Relaxed structures: LiZnP

Hydrostatic pressure was applied to LiZnP. The atoms and the lattice relaxed at each pressure.

LiZnP (F-43m), at 3 GPa, relaxed in r2SCAN (VASP):
{"group": "F-43m", "cell": {"a": 5.627}, "sites": [["Li", "4a", 0, 0, 0], ["P", "4c", 0.25, 0.25, 0.25], ["Zn", "4b", 0, 0, 0.5]]}

LiZnP (F-43m), at 3 GPa, relaxed in PBEsol (Quantum ESPRESSO):
{"group": "F-43m", "cell": {"a": 5.591}, "sites": [["Li", "4a", 0, 0, 0], ["P", "4c", 0.25, 0.25, 0.25], ["Zn", "4b", 0, 0, 0.5]]}

LiZnP (F-43m), at 3 GPa, relaxed in rSCAN (GPAW):
{"group": "F-43m", "cell": {"a": 5.63}, "sites": [["Li", "4a", 0, 0, 0], ["P", "4c", 0.25, 0.25, 0.25], ["Zn", "4b", 0, 0, 0.5]]}

LiZnP (F-43m), at 6 GPa, relaxed in r2SCAN (VASP):
{"group": "F-43m", "cell": {"a": 5.563}, "sites": [["Li", "4a", 0, 0, 0], ["P", "4c", 0.25, 0.25, 0.25], ["Zn", "4b", 0, 0, 0.5]]}

LiZnP (F-43m), at 6 GPa, relaxed in PBEsol (Quantum ESPRESSO):
{"group": "F-43m", "cell": {"a": 5.529}, "sites": [["Li", "4a", 0, 0, 0], ["P", "4c", 0.25, 0.25, 0.25], ["Zn", "4b", 0, 0, 0.5]]}

LiZnP (F-43m), at 6 GPa, relaxed in LDA (ABINIT):
{"group": "F-43m", "cell": {"a": 5.471}, "sites": [["Li", "4a", 0, 0, 0], ["P", "4c", 0.25, 0.25, 0.25], ["Zn", "4b", 0, 0, 0.5]]}

LiZnP (F-43m), at 6 GPa, relaxed in rSCAN (GPAW):
{"group": "F-43m", "cell": {"a": 5.568}, "sites": [["Li", "4a", 0, 0, 0], ["P", "4c", 0.25, 0.25, 0.25], ["Zn", "4b", 0, 0, 0.5]]}

LiZnP (F-43m), at 9 GPa, relaxed in r2SCAN (VASP):
{"group": "F-43m", "cell": {"a": 5.508}, "sites": [["Li", "4a", 0, 0, 0], ["P", "4c", 0.25, 0.25, 0.25], ["Zn", "4b", 0, 0, 0.5]]}

LiZnP (F-43m), at 9 GPa, relaxed in PBEsol (Quantum ESPRESSO):
{"group": "F-43m", "cell": {"a": 5.475}, "sites": [["Li", "4a", 0, 0, 0], ["P", "4c", 0.25, 0.25, 0.25], ["Zn", "4b", 0, 0, 0.5]]}

LiZnP (F-43m), at 9 GPa, relaxed in LDA (ABINIT):
{"group": "F-43m", "cell": {"a": 5.421}, "sites": [["Li", "4a", 0, 0, 0], ["P", "4c", 0.25, 0.25, 0.25], ["Zn", "4b", 0, 0, 0.5]]}

LiZnP (F-43m), at 9 GPa, relaxed in rSCAN (GPAW):
{"group": "F-43m", "cell": {"a": 5.513}, "sites": [["Li", "4a", 0, 0, 0], ["P", "4c", 0.25, 0.25, 0.25], ["Zn", "4b", 0, 0, 0.5]]}

LiZnP (F-43m), at 12 GPa, relaxed in r2SCAN (VASP):
{"group": "F-43m", "cell": {"a": 5.46}, "sites": [["Li", "4a", 0, 0, 0], ["P", "4c", 0.25, 0.25, 0.25], ["Zn", "4b", 0, 0, 0.5]]}

LiZnP (F-43m), at 12 GPa, relaxed in PBEsol (Quantum ESPRESSO):
{"group": "F-43m", "cell": {"a": 5.427}, "sites": [["Li", "4a", 0, 0, 0], ["P", "4c", 0.25, 0.25, 0.25], ["Zn", "4b", 0, 0, 0.5]]}

LiZnP (F-43m), at 12 GPa, relaxed in rSCAN (GPAW):
{"group": "F-43m", "cell": {"a": 5.465}, "sites": [["Li", "4a", 0, 0, 0], ["P", "4c", 0.25, 0.25, 0.25], ["Zn", "4b", 0, 0, 0.5]]}
